Crystal record: Si6C3Sn2Ge (Fmm2)

This crystal was derived from Si2CSn (Fmm2; itself made from Si by substitution) by replacing 33.3% of the Sn by Ge in an ordered pattern.

How was it computed?
Structure relaxed by r2SCAN in our DFT code. Relaxed separately: the hybrid HSE06 (our DFT code) and the machine-learned potential PET-MAD-S 1.6.

Computing times, on virtual CPUs of a shared Intel Xeon server
Method | k-points | One run
r2SCAN (our DFT code) | 5×5×5 | 8.3 min on 4 CPUs
r2SCAN (VASP) | 5×5×5 | not given
rSCAN (VASP) | 5×5×5 | not given
sX-LDA (VASP) | 3×3×3 | not given
HSE06 (our DFT code) | 3×3×3 | 2.5 min on 2 CPUs
PET-MAD-S 1.6 | n/a | 1 s on 1 CPU
One run is the wall time to compute the 12-atom cell from scratch, at fixed geometry with those k-points, plus any analysis of its bands, orbitals and charges, which differs between methods. Semilocal runs correct the energies, forces and stresses of HSE06 (our DFT code) for a coarse k-mesh, and a single run's time leaves them out.

The formation energy's elemental references include diamond-cubic C. The HSE06 k-mesh is coarse, which can put its gap about 0.1 eV off.

Where are the atoms?
The crystal is orthorhombic (Fmm2). Its primitive cell in POSCAR format:
Si6C3Sn2Ge
1.0
0 4.4157 4.4623
0 4.4157 -4.4623
-5.4319 0 4.4623
C Si Ge Sn
3 6 1 2
Direct
0.8141 0.5074 0.6933
0.152 0.152 0
0.5074 0.8141 0.3067
0.8673 0.1931 0.6716
0.1803 0.8499 0
0.5389 0.5215 0.3284
0.8499 0.1803 0
0.1931 0.8673 0.3284
0.5215 0.5389 0.6716
0.7917 0.7917 0
0.1208 0.463 0.3422
0.463 0.1208 0.6578

What is known of its stability?
At 0 K, r2SCAN finds no imaginary vibration at the zone centre. In r2SCAN it is unstable against its elements.

What does the calculation predict?
Band gap (eV): r2SCAN gives 0.00, HSE06 gives 0.35
Formation energy (eV/atom): r2SCAN gives 0.381, HSE06 gives 0.409, PET-MAD-S 1.6 gives 0.395
Volume per atom (Å³): r2SCAN gives 17.84, HSE06 gives 17.72, PET-MAD-S 1.6 gives 17.75
Bulk modulus (GPa): PET-MAD-S 1.6 gives 103
Harmonic-mean electron mass (m_e): HSE06 gives 0.206
Harmonic-mean hole mass (m_e): HSE06 gives 0.31

It has no band gap in r2SCAN.